Relaxed structures: GeSi3C3Sn

Films of GeSi3C3Sn with (11-20) faces were cut to different thicknesses. Each has the bulk's composition, and bare surfaces. Indices refer to the conventional cell of the ordered crystal (P3m1). The in-plane lattice was held at the bulk's, and all atoms relaxed.

GeSi3C3Sn (P3m1), relaxed in LDA:
{"group": "P3m1", "cell": {"a": 3.336, "c": 11.284}, "sites": [["C", "1b", "1/3", "2/3", 0.0424], ["C", "1b", "1/3", "2/3", 0.4731], ["C", "1c", "2/3", "1/3", 0.2565], ["Ge", "1a", 0, 0, 0.7418], ["Si", "1b", "1/3", "2/3", 0.2066], ["Si", "1b", "1/3", "2/3", 0.6388], ["Si", "1c", "2/3", "1/3", 0.4234], ["Sn", "1a", 0, 0, 0.9695]]}

The (11-20) surface of GeSi3C3Sn (P3m1), 5.0 Å film, relaxed in LDA:
24
Lattice="11.2843 0 0 0 5.7773 0 0 0 16.3357" pbc="T T F"
Ge 3.116 3.281 5.79
C 10.768 0.872 6.341
Sn 0.604 2.627 6.535
Si 4.019 1.215 6.623
C 5.78 0.905 6.764
Si 9.081 0.847 6.87
Si 6.418 4.985 6.86
C 8.229 5.049 7.323
Si 6.474 1.953 8.168
C 8.357 2.012 8.168
Si 3.938 3.377 8.168
Si 9.121 3.671 8.168
C 10.935 3.716 8.168
C 5.769 3.762 8.168
Ge 2.875 5.544 8.168
Sn 0.307 5.73 8.168
C 8.229 5.049 9.013
Si 9.081 0.847 9.465
Si 6.418 4.985 9.476
C 5.78 0.905 9.572
Si 4.019 1.215 9.713
Sn 0.604 2.627 9.801
C 10.768 0.872 9.994
Ge 3.116 3.281 10.546

The (11-20) surface of GeSi3C3Sn (P3m1), 6.7 Å film, relaxed in LDA:
32
Lattice="11.2843 0 0 0 5.7773 0 0 0 18.0036" pbc="T T F"
Ge 3.103 3.233 5.554
C 10.781 0.897 6.374
Si 4.013 1.286 6.522
Sn 0.574 2.667 6.538
C 5.754 0.928 6.805
Si 9.094 0.804 6.938
C 8.267 4.987 6.964
Si 6.519 5.096 7.043
Si 3.956 3.567 7.94
C 10.849 3.738 8.104
Sn 0.368 5.687 8.065
Ge 2.942 5.684 8.062
Si 6.468 1.937 8.161
C 8.368 1.967 8.185
C 5.824 3.792 8.179
Si 8.992 3.799 8.173
C 5.824 0.903 9.825
Si 8.992 0.91 9.831
Si 6.468 4.826 9.842
C 8.368 4.856 9.818
C 10.849 0.849 9.9
Sn 0.368 2.798 9.938
Ge 2.942 2.796 9.942
Si 3.956 0.679 10.064
C 8.267 2.098 11.039
Si 6.519 2.208 10.961
Si 9.094 3.693 11.066
C 5.754 3.817 11.199
Si 4.013 4.175 11.481
Sn 0.574 5.556 11.466
C 10.781 3.786 11.629
Ge 3.103 0.344 12.45

The (11-20) surface of GeSi3C3Sn (P3m1), 8.3 Å film, relaxed in LDA:
40
Lattice="11.2843 0 0 0 5.7773 0 0 0 19.6715" pbc="T T F"
Ge 3.12 3.327 5.525
C 10.73 0.924 6.334
Si 4.082 1.338 6.383
Sn 0.55 2.678 6.479
C 5.784 0.948 6.817
Si 9.074 0.812 6.97
C 8.262 4.984 6.996
Si 6.525 5.102 7.072
Si 3.962 3.622 7.906
Ge 2.958 5.744 7.869
Sn 0.362 5.716 8.032
C 10.843 3.761 8.071
Si 6.472 1.91 8.24
C 5.825 3.781 8.245
Si 8.982 3.811 8.243
C 8.369 1.961 8.284
Si 3.992 0.763 9.836
C 10.844 0.845 9.836
C 5.891 0.925 9.836
Si 8.987 0.896 9.836
Sn 0.354 2.805 9.836
Ge 2.934 2.813 9.836
C 8.408 4.738 9.836
Si 6.472 4.77 9.836
Si 6.472 1.91 11.432
C 8.369 1.961 11.387
C 5.825 3.781 11.427
Si 8.982 3.811 11.428
C 10.843 3.761 11.601
Sn 0.362 5.716 11.64
Si 3.962 3.622 11.765
Ge 2.958 5.744 11.803
Si 6.525 5.102 12.6
Si 9.074 0.812 12.702
C 8.262 4.984 12.675
C 5.784 0.948 12.855
Sn 0.55 2.678 13.193
C 10.73 0.924 13.338
Si 4.082 1.338 13.288
Ge 3.12 3.327 14.147
